Relaxed structures: Mg2PbF6

Films of Mg2PbF6 were cut with (11-20) or (10-11) faces. Each has the bulk's composition, and bare surfaces. Indices refer to the conventional cell of the ordered crystal (P-31m). The in-plane lattice was held at the bulk's, and all atoms relaxed.

Mg2PbF6 (P-31m), relaxed in r2SCAN (VASP):
{"group": "P-31m", "cell": {"a": 5.252, "c": 5.211}, "sites": [["F", "6k", 0, 0.372, 0.2928], ["Mg", "2d", "1/3", "2/3", 0.5], ["Pb", "1a", 0, 0, 0]]}

The (11-20) surface of Mg2PbF6 (P-31m), 10.6 Å film, relaxed in r2SCAN (VASP):
36
Lattice="5.2107 0 0 0 9.0977 0 0 0 22.8718" pbc="T T F"
F 1.724 2.966 6.658
F 1.724 6.131 6.658
F 1.657 0 6.752
Pb 0.271 4.549 7.434
Mg 2.535 1.499 7.548
Mg 2.535 7.599 7.548
F 3.746 0 8.052
F 3.798 2.709 8.487
F 3.798 6.388 8.487
F 1.555 1.671 9.213
F 1.555 7.427 9.213
F 1.644 4.549 9.313
Pb 5.158 0 10.079
Mg 2.704 3.016 10.108
Mg 2.704 6.082 10.108
F 3.752 4.549 10.768
F 3.668 1.641 11.156
F 3.668 7.457 11.156
F 1.542 2.908 11.716
F 1.542 6.189 11.716
F 1.459 0 12.104
Mg 2.506 1.533 12.764
Pb 0.052 4.549 12.793
Mg 2.506 7.565 12.764
F 3.566 0 13.559
F 3.656 2.878 13.659
F 3.656 6.22 13.659
F 1.413 1.839 14.385
F 1.413 7.258 14.385
F 1.465 4.549 14.82
Mg 2.676 3.05 15.324
Mg 2.676 6.047 15.324
Pb 4.94 0 15.438
F 3.554 4.549 16.12
F 3.486 1.583 16.214
F 3.486 7.515 16.214

The (11-20) surface of Mg2PbF6 (P-31m), 10.6 Å film, relaxed in PBEsol (VASP):
36
Lattice="5.1754 0 0 0 9.1424 0 0 0 22.8718" pbc="T T F"
F 1.668 2.969 6.626
F 1.668 6.173 6.626
F 1.698 0 6.668
Pb 0.26 4.571 7.425
Mg 2.509 1.507 7.522
Mg 2.509 7.635 7.522
F 3.72 0 8.087
F 3.757 2.748 8.449
F 3.757 6.394 8.449
F 1.524 1.669 9.2
F 1.524 7.473 9.2
F 1.605 4.571 9.316
Pb 5.124 0 10.096
Mg 2.678 3.029 10.095
Mg 2.678 6.114 10.095
F 3.726 4.571 10.761
F 3.652 1.651 11.146
F 3.652 7.492 11.146
F 1.523 2.921 11.726
F 1.523 6.222 11.726
F 1.45 0 12.111
Mg 2.498 1.543 12.776
Pb 0.051 4.571 12.776
Mg 2.498 7.6 12.776
F 3.57 0 13.556
F 3.651 2.902 13.671
F 3.651 6.24 13.671
F 1.418 1.823 14.423
F 1.418 7.319 14.423
F 1.456 4.571 14.784
Pb 4.915 0 15.446
Mg 2.666 3.064 15.35
Mg 2.666 6.078 15.35
F 3.508 1.602 16.246
F 3.477 4.571 16.204
F 3.508 7.541 16.246

The (10-11) surface of Mg2PbF6 (P-31m), 10.3 Å film, relaxed in r2SCAN (VASP):
27
Lattice="7.3986 0.0162 0 -1.8753 4.9064 0 0 0 22.1725" pbc="T T F"
F -0.363 1.003 6.564
F 1.865 2.863 6.84
Mg 0.006 2.739 7.249
F 5.432 3.082 7.413
Pb 3.568 1.465 7.659
F -0.024 4.593 7.9
Mg 5.411 4.893 8.176
F 3.49 4.904 8.679
F 0.265 1.784 8.917
F 3.328 2.285 9.895
F 5.482 4.161 10.057
Mg 3.567 4.191 10.505
F 1.633 4.476 10.79
Pb -0.14 2.758 11.086
F 5.487 1.057 11.382
Mg 3.552 1.342 11.668
F 1.637 1.372 12.115
F 3.791 3.248 12.277
F -0.544 3.733 13.256
F 3.63 0.629 13.494
Mg 1.708 0.639 13.997
F -0.255 0.924 14.273
Pb 3.552 4.068 14.514
F 1.687 2.451 14.76
Mg -0.286 2.777 14.923
F 5.254 2.67 15.333
F 0.084 4.513 15.608

The (10-11) surface of Mg2PbF6 (P-31m), 10.3 Å film, relaxed in PBEsol (VASP):
27
Lattice="7.3923 0 0 -1.8845 4.9305 0 0 0 22.1725" pbc="T T F"
F -0.372 1.024 6.54
F 1.887 2.846 6.814
Mg 0.016 2.758 7.226
F 5.422 3.094 7.375
Pb 3.573 1.492 7.669
F -0.015 4.633 7.836
Mg 5.402 4.912 8.146
F 3.474 4.911 8.663
F 0.257 1.806 8.915
F 3.311 2.286 9.898
F 5.489 4.156 10.036
Mg 3.561 4.204 10.496
F 1.613 4.483 10.799
Pb -0.146 2.77 11.086
F 5.488 1.056 11.373
Mg 3.54 1.336 11.676
F 1.612 1.384 12.137
F 3.79 3.254 12.275
F -0.548 3.734 13.258
F 3.627 0.628 13.509
Mg 1.7 0.628 14.026
F -0.276 0.907 14.337
Pb 3.528 4.048 14.504
F 1.679 2.445 14.798
Mg -0.307 2.781 14.947
F 5.214 2.694 15.358
F 0.081 4.516 15.633
